Relaxed structures: Sn7STe6

In Sn7STe6, every Sn atom was replaced by Zn, Ge or Hg. Each began in the structure of Sn7STe6, and the atoms and the lattice relaxed within its symmetry.

Sn7STe6 (R-3m), relaxed in r2SCANh:
{"group": "R-3m", "cell": {"a": 4.448, "c": 75.955}, "sites": [["S", "3b", 0, 0, 0.5], ["Sn", "3a", 0, 0, 0], ["Sn", "6c", 0, 0, 0.1471], ["Sn", "6c", 0, 0, 0.2844], ["Sn", "6c", 0, 0, 0.4313], ["Te", "6c", 0, 0, 0.0734], ["Te", "6c", 0, 0, 0.2109], ["Te", "6c", 0, 0, 0.3578]]}

Zn7STe6 (R-3m), unstable to distortion according to a learned potential, relaxed in r2SCAN:
{"group": "R-3m", "cell": {"a": 3.959, "c": 69.297}, "sites": [["S", "3b", 0, 0, 0.5], ["Te", "6c", 0, 0, 0.0733], ["Te", "6c", 0, 0, 0.2113], ["Te", "6c", 0, 0, 0.3578], ["Zn", "3a", 0, 0, 0], ["Zn", "6c", 0, 0, 0.1471], ["Zn", "6c", 0, 0, 0.2843], ["Zn", "6c", 0, 0, 0.4316]]}

Zn7STe6 (R-3m), unstable to distortion according to a learned potential, relaxed in PBEsol:
{"group": "R-3m", "cell": {"a": 3.902, "c": 68.878}, "sites": [["S", "3b", 0, 0, 0.5], ["Te", "6c", 0, 0, 0.0733], ["Te", "6c", 0, 0, 0.2112], ["Te", "6c", 0, 0, 0.3578], ["Zn", "3a", 0, 0, 0], ["Zn", "6c", 0, 0, 0.1474], ["Zn", "6c", 0, 0, 0.2843], ["Zn", "6c", 0, 0, 0.4316]]}

Ge7STe6 (R-3m), unstable to distortion according to a learned potential, relaxed in r2SCANh:
{"group": "R-3m", "cell": {"a": 4.166, "c": 71.118}, "sites": [["Ge", "3a", 0, 0, 0], ["Ge", "6c", 0, 0, 0.1469], ["Ge", "6c", 0, 0, 0.2844], ["Ge", "6c", 0, 0, 0.4312], ["S", "3b", 0, 0, 0.5], ["Te", "6c", 0, 0, 0.0733], ["Te", "6c", 0, 0, 0.211], ["Te", "6c", 0, 0, 0.3578]]}

Hg7STe6 (R-3m), unstable to distortion according to a learned potential, relaxed in PBEsol:
{"group": "R-3m", "cell": {"a": 4.183, "c": 72.187}, "sites": [["Hg", "3a", 0, 0, 0], ["Hg", "6c", 0, 0, 0.1468], ["Hg", "6c", 0, 0, 0.2844], ["Hg", "6c", 0, 0, 0.4314], ["S", "3b", 0, 0, 0.5], ["Te", "6c", 0, 0, 0.0733], ["Te", "6c", 0, 0, 0.2114], ["Te", "6c", 0, 0, 0.3578]]}

Ge7STe6 (R-3m), held on the lattice of Sn7STe6, relaxed in r2SCAN:
{"group": "R-3m", "cell": {"a": 4.451, "c": 76.048}, "sites": [["Ge", "3a", 0, 0, 0], ["Ge", "6c", 0, 0, 0.1464], ["Ge", "6c", 0, 0, 0.2846], ["Ge", "6c", 0, 0, 0.4308], ["S", "3b", 0, 0, 0.5], ["Te", "6c", 0, 0, 0.0731], ["Te", "6c", 0, 0, 0.2114], ["Te", "6c", 0, 0, 0.3577]]}

Ge7STe6 (R-3m), held on the lattice of Sn7STe6, relaxed in PBEsol:
{"group": "R-3m", "cell": {"a": 4.394, "c": 75.049}, "sites": [["Ge", "3a", 0, 0, 0], ["Ge", "6c", 0, 0, 0.1467], ["Ge", "6c", 0, 0, 0.2845], ["Ge", "6c", 0, 0, 0.431], ["S", "3b", 0, 0, 0.5], ["Te", "6c", 0, 0, 0.0732], ["Te", "6c", 0, 0, 0.2113], ["Te", "6c", 0, 0, 0.3577]]}
